Relaxed structures: MnCrAl2O4Cl4

Sheets with different numbers of (001) layers were taken from layered MnCrAl2O4Cl4, stacked as in the bulk. Indices refer to the conventional cell of the ordered crystal (Fmm2). Each sheet stands free in vacuum, and its atoms and in-plane lattice relaxed.

A sheet of MnCrAl2O4Cl4 (Fmm2), 1 layer, spin-polarized, relaxed in rVV10:
12
Lattice="4.9365 -0.0026 0 -0.6513 4.8934 0 0 0 18.123" pbc="T T F"
Cl 1.035 1.255 6.495
Cl 3.25 3.636 6.495
Al 0 0 8.167
Al 2.143 2.445 8.167
O 3.486 1.16 8.571
O 0.799 3.731 8.571
O 1.051 1.24 9.381
O 3.234 3.651 9.381
Cr 2.468 -0.001 9.913
Mn -0.326 2.447 9.899
Cl 3.505 1.182 11.628
Cl 0.78 3.709 11.628

A sheet of MnCrAl2O4Cl4 (Fmm2), 2 layers, spin-polarized, relaxed in rVV10:
24
Lattice="4.938 -0.0013 0 -0.6503 4.895 0 0 0 25.9031" pbc="T T F"
Cl 1.035 1.256 6.488
Cl 3.253 3.638 6.488
Al 0 0 8.16
Al 2.144 2.447 8.16
O 3.487 1.161 8.563
O 0.801 3.733 8.563
O 1.052 1.241 9.374
O 3.236 3.653 9.374
Cr 2.469 -0.001 9.904
Mn -0.325 2.447 9.89
Cl 3.508 1.185 11.615
Cl 0.78 3.709 11.615
Cl 1.103 1.196 14.286
Cl 3.184 3.698 14.286
Al 0 0 15.957
Al 2.144 2.447 15.957
O 3.594 1.284 16.359
O 0.693 3.61 16.359
O 1.092 1.206 17.17
O 3.196 3.688 17.17
Mn 2.469 -0.001 17.688
Cr -0.325 2.447 17.7
Cl 3.576 1.263 19.415
Cl 0.712 3.631 19.415
